Relaxed structures: AgCd2GaSe4

One point defect at a time was put into AgCd2GaSe4: Se vacancy (next to 1 Ag and 3 Cd); Ag vacancy. The perfect cell has 32 atoms. Its lattice was held, and the atoms relaxed.

AgCd2GaSe4 (Cm), relaxed in r2SCAN+D3(BJ):
{"group": "Cm", "cell": {"a": 15.325, "b": 4.167, "c": 7.363, "beta": 115.89}, "sites": [["Ag", "2a", 0.0033, 0, 0.0028], ["Cd", "2a", 0.234, 0, 0.8933], ["Cd", "2a", 0.2567, 0.5, 0.4425], ["Ga", "2a", 0.4959, 0, 0.465], ["Se", "2a", 0.0414, 0, 0.6812], ["Se", "2a", 0.0669, 0.5, 0.2377], ["Se", "2a", 0.3137, 0.5, 0.8253], ["Se", "2a", 0.3192, 0, 0.3055]]}

A neutral Se vacancy (next to 1 Ag and 3 Cd) in AgCd2GaSe4 (Cm), 32-atom cell, relaxed in r2SCAN:
31
Lattice="0 -8.3888 0 3.2864 -4.1944 -6.644 12.147 4.1944 6.7078" pbc="T T T"
Cd 5.236 -4.194 -3.408
Ga 9.193 -8.389 -3.165
Ga 9.314 -4.194 -3.151
Ga 1.618 -6.305 -3.101
Ga 1.618 -2.083 -3.101
Cd 5.177 -8.389 -2.863
Se 11.41 -8.389 -2.021
Se 3.813 -6.228 -2.032
Se 11.51 -4.194 -1.996
Se 3.813 -2.161 -2.032
Se 7.385 -4.194 -1.749
Se 7.476 -8.389 -1.535
Ag 7.666 -6.201 -0.016
Ag 7.666 -2.188 -0.016
Ag 1.098 0 0.462
Cd 3.355 -6.57 0.751
Cd 11.386 -4.194 0.766
Cd 3.355 -1.819 0.751
Cd 11.409 0 0.752
Se 2.263 -4.194 1.213
Se 9.969 -6.297 1.322
Se 9.969 -2.092 1.322
Se 5.843 -6.324 2.019
Se 5.843 -2.065 2.019
Se 13.728 -4.194 2.127
Se 13.792 0 2.148
Cd 9.733 -2.149 3.914
Cd 9.733 2.149 3.914
Se 12.06 -2.299 5.281
Se 12.06 2.299 5.281
Ag 12.113 0 6.535

A neutral Se vacancy (next to 1 Ag and 3 Cd) in AgCd2GaSe4 (Cm), 32-atom cell, relaxed in PBEsol:
31
Lattice="0 -8.3531 0 3.2536 -4.1765 -6.5425 12.0705 4.1765 6.6276" pbc="T T T"
Cd 5.216 -4.177 -3.353
Ga 9.115 -8.353 -3.122
Ga 1.625 -6.284 -3.067
Ga 9.255 -4.177 -3.091
Ga 1.625 -2.069 -3.067
Cd 5.132 -8.353 -2.813
Se 11.337 -8.353 -1.971
Se 3.811 -6.195 -1.985
Se 3.811 -2.158 -1.985
Se 11.459 -4.177 -1.944
Se 7.332 -4.177 -1.663
Se 7.407 -8.353 -1.468
Ag 7.598 -6.19 0
Ag 7.598 -2.163 0
Ag 1.011 0 0.467
Cd 3.293 -6.571 0.758
Cd 11.298 -4.177 0.781
Cd 3.293 -1.783 0.758
Cd 11.338 0 0.769
Se 2.232 -4.177 1.176
Se 9.884 -6.275 1.303
Se 9.884 -2.079 1.303
Se 5.793 -6.303 1.965
Se 5.793 -2.05 1.965
Se 13.65 -4.177 2.07
Se 13.737 0 2.092
Cd 9.679 -2.148 3.883
Cd 9.679 2.148 3.883
Se 11.992 -2.294 5.253
Se 11.992 2.294 5.253
Ag 12.043 0 6.437

A neutral Se vacancy (next to 1 Ag and 3 Cd) in AgCd2GaSe4 (Cm), 32-atom cell, relaxed in r2SCAN+D3(BJ):
31
Lattice="0 -8.3336 0 3.2529 -4.1668 -6.6058 12.0723 4.1668 6.6936" pbc="T T T"
Cd 5.195 -4.167 -3.384
Ga 9.113 -8.334 -3.141
Ga 1.611 -6.267 -3.081
Ga 9.246 -4.167 -3.121
Ga 1.611 -2.066 -3.081
Cd 5.137 -8.334 -2.849
Se 11.324 -8.334 -2.005
Se 3.789 -6.183 -2.003
Se 11.43 -4.167 -1.968
Se 3.789 -2.151 -2.003
Se 7.322 -4.167 -1.724
Se 7.412 -8.334 -1.504
Ag 7.606 -6.154 0.004
Ag 7.606 -2.18 0.004
Ag 1.037 0 0.48
Cd 11.354 0 0.746
Cd 3.318 -6.563 0.761
Cd 11.319 -4.167 0.775
Cd 3.318 -1.771 0.761
Se 2.268 -4.167 1.201
Se 9.904 -6.261 1.322
Se 9.904 -2.072 1.322
Se 5.797 -6.284 2.014
Se 5.797 -2.049 2.014
Se 13.647 -4.167 2.136
Se 13.72 0 2.148
Cd 9.676 -2.134 3.904
Cd 9.676 2.134 3.904
Se 11.978 -2.289 5.28
Se 11.978 2.289 5.28
Ag 12.046 0 6.527

A neutral Ag vacancy in AgCd2GaSe4 (Cm), 32-atom cell, relaxed in r2SCAN:
31
Lattice="0 -8.3888 0 3.2864 -4.1944 -6.644 12.147 4.1944 6.7078" pbc="T T T"
Ga 9.329 -8.389 -3.095
Ga 1.56 -6.267 -3.087
Ga 9.362 -4.194 -3.095
Ga 1.56 -2.122 -3.087
Cd 5.158 -4.194 -3.041
Cd 5.105 -8.389 -2.911
Se 11.492 -8.389 -1.962
Se 3.783 -6.262 -2.005
Se 11.532 -4.194 -1.963
Se 3.783 -2.127 -2.005
Se 7.466 -8.389 -1.581
Se 7.469 -4.194 -1.619
Ag 7.759 -6.277 -0.068
Ag 7.759 -2.112 -0.068
Cd 3.65 -6.381 0.763
Cd 11.474 -4.194 0.809
Cd 3.65 -2.008 0.763
Cd 11.481 0 0.827
Se 2.068 0 1.046
Se 2.299 -4.194 1.201
Se 10.006 -6.291 1.278
Se 10.006 -2.098 1.278
Se 6.014 -6.298 2.104
Se 6.014 -2.091 2.104
Se 13.781 -4.194 2.163
Se 13.773 0 2.196
Cd 9.719 -2.109 3.856
Cd 9.719 2.109 3.856
Se 11.961 -2.266 5.233
Se 11.961 2.266 5.233
Ag 12.219 0 6.486

A neutral Ag vacancy in AgCd2GaSe4 (Cm), 32-atom cell, relaxed in PBEsol:
31
Lattice="0 -8.3531 0 3.2536 -4.1765 -6.5425 12.0705 4.1765 6.6276" pbc="T T T"
Ga 9.259 -8.353 -3.044
Ga 1.544 -6.234 -3.046
Cd 5.133 -4.177 -2.987
Ga 9.299 -4.177 -3.04
Ga 1.544 -2.119 -3.046
Cd 5.071 -8.353 -2.858
Se 3.771 -6.232 -1.969
Se 3.771 -2.121 -1.969
Se 11.425 -8.353 -1.911
Se 11.474 -4.177 -1.916
Se 7.407 -4.177 -1.551
Se 7.399 -8.353 -1.516
Ag 7.693 -6.252 -0.048
Ag 7.693 -2.101 -0.048
Cd 3.614 -6.358 0.766
Cd 11.394 -4.177 0.82
Cd 3.614 -1.995 0.766
Cd 11.399 0 0.847
Se 2.022 0 1.007
Se 2.264 -4.177 1.161
Se 9.924 -6.263 1.259
Se 9.924 -2.09 1.259
Se 5.974 -6.272 2.048
Se 5.974 -2.081 2.048
Se 13.701 -4.177 2.119
Se 13.703 0 2.144
Cd 9.671 -2.104 3.826
Cd 9.671 2.104 3.826
Se 11.883 -2.263 5.212
Se 11.883 2.263 5.212
Ag 12.106 0 6.422

A neutral Ag vacancy in AgCd2GaSe4 (Cm), 32-atom cell, relaxed in r2SCAN+D3(BJ):
31
Lattice="0 -8.3336 0 3.2529 -4.1668 -6.6058 12.0723 4.1668 6.6936" pbc="T T T"
Ga 9.253 -8.334 -3.063
Ga 1.543 -6.228 -3.059
Ga 9.293 -4.167 -3.06
Ga 1.543 -2.106 -3.059
Cd 5.117 -4.167 -3.039
Cd 5.064 -8.334 -2.9
Se 3.758 -6.218 -1.986
Se 3.758 -2.116 -1.986
Se 11.405 -8.334 -1.933
Se 11.453 -4.167 -1.933
Se 7.397 -8.334 -1.555
Se 7.399 -4.167 -1.6
Ag 7.696 -6.231 -0.05
Ag 7.696 -2.102 -0.05
Cd 3.635 -6.346 0.762
Cd 11.41 -4.167 0.819
Cd 3.635 -1.987 0.762
Cd 11.42 0 0.834
Se 2.03 0 1.016
Se 2.284 -4.167 1.184
Se 9.937 -6.251 1.283
Se 9.937 -2.083 1.283
Se 5.977 -6.257 2.103
Se 5.977 -2.077 2.103
Se 13.698 -4.167 2.178
Se 13.692 0 2.207
Cd 9.666 -2.098 3.852
Cd 9.666 2.098 3.852
Se 11.879 -2.273 5.248
Se 11.879 2.273 5.248
Ag 12.124 0 6.475
